Relaxed structures: HgZnTe2

Biaxial strain was applied to HgZnTe2 in the (0001) plane. Positive strain is tensile. Indices refer to the conventional cell of the ordered crystal (P3m1). The atoms and the rest of the lattice relaxed, so that the only stress is the imposed one.

HgZnTe2 (P3m1), -1.5% biaxial strain in the (0001) plane, relaxed in PBE (VASP):
{"group": "P3m1", "cell": {"a": 4.457, "c": 7.54}, "sites": [["Hg", "1c", "2/3", "1/3", 0.0098], ["Te", "1a", 0, 0, 0.8544], ["Te", "1c", "2/3", "1/3", 0.3868], ["Zn", "1a", 0, 0, 0.499]]}

HgZnTe2 (P3m1), -0.75% biaxial strain in the (0001) plane, relaxed in PBE (VASP):
{"group": "P3m1", "cell": {"a": 4.491, "c": 7.505}, "sites": [["Hg", "1c", "2/3", "1/3", 0.0082], ["Te", "1a", 0, 0, 0.8557], ["Te", "1c", "2/3", "1/3", 0.3877], ["Zn", "1a", 0, 0, 0.4983]]}

HgZnTe2 (P3m1), +0.75% biaxial strain in the (0001) plane, relaxed in PBE (VASP):
{"group": "P3m1", "cell": {"a": 4.559, "c": 7.439}, "sites": [["Hg", "1c", "2/3", "1/3", 0.005], ["Te", "1a", 0, 0, 0.8583], ["Te", "1c", "2/3", "1/3", 0.3894], ["Zn", "1a", 0, 0, 0.4973]]}

HgZnTe2 (P3m1), +1.5% biaxial strain in the (0001) plane, relaxed in PBE (VASP):
{"group": "P3m1", "cell": {"a": 4.593, "c": 7.407}, "sites": [["Hg", "1c", "2/3", "1/3", 0.0035], ["Te", "1a", 0, 0, 0.8595], ["Te", "1c", "2/3", "1/3", 0.3902], ["Zn", "1a", 0, 0, 0.4968]]}

HgZnTe2 (P3m1), +1.5% biaxial strain in the (0001) plane, other dimensions held, relaxed in PBE (VASP):
{"group": "P3m1", "cell": {"a": 4.593, "c": 7.471}, "sites": [["Hg", "1c", "2/3", "1/3", 0.0043], ["Te", "1a", 0, 0, 0.8588], ["Te", "1c", "2/3", "1/3", 0.3893], ["Zn", "1a", 0, 0, 0.4976]]}
